Relaxed structures: AlPO4

A uniaxial stress strained AlPO4 along [110]. Positive strain is tensile. The atoms and the rest of the lattice relaxed, so that the only stress is the imposed one.

AlPO4 (I-4), -1.2% uniaxial strain along [110], relaxed in PBEsol (VASP):
{"group": "C2", "cell": {"a": 7.057, "b": 7.44, "c": 5.015, "beta": 134.68}, "sites": [["Al", "2a", 0, 0.0003, 0], ["O", "4c", 0.0993, 0.1325, 0.3676], ["O", "4c", 0.2303, 0.3673, 0.8284], ["P", "2b", 0, 0.2501, 0.5]]}

AlPO4 (I-4), +1.2% uniaxial strain along [110], relaxed in PBEsol (VASP):
{"group": "C2", "cell": {"a": 7.159, "b": 7.398, "c": 5.085, "beta": 134.71}, "sites": [["Al", "2a", 0, 0.9997, 0], ["O", "4c", 0.0904, 0.868, 0.3588], ["O", "4c", 0.2304, 0.6322, 0.8196], ["P", "2b", 0, 0.7499, 0.5]]}

AlPO4 (I-4), +2.4% uniaxial strain along [110], relaxed in PBEsol (VASP):
{"group": "C2", "cell": {"a": 7.171, "b": 7.379, "c": 5.119, "beta": 134.4}, "sites": [["Al", "2a", 0, 0.9995, 0], ["O", "4c", 0.0864, 0.8683, 0.3543], ["O", "4c", 0.2298, 0.632, 0.8139], ["P", "2b", 0, 0.7499, 0.5]]}

AlPO4 (I-4), +2.4% uniaxial strain along [110], other dimensions held, relaxed in PBEsol (VASP):
{"group": "C2", "cell": {"a": 7.143, "b": 7.417, "c": 5.112, "beta": 134.32}, "sites": [["Al", "2a", 0, 0.0008, 0], ["O", "4c", 0.0835, 0.8675, 0.8136], ["O", "4c", 0.2326, 0.632, 0.6462], ["P", "2b", 0, 0.7501, 0.5]]}
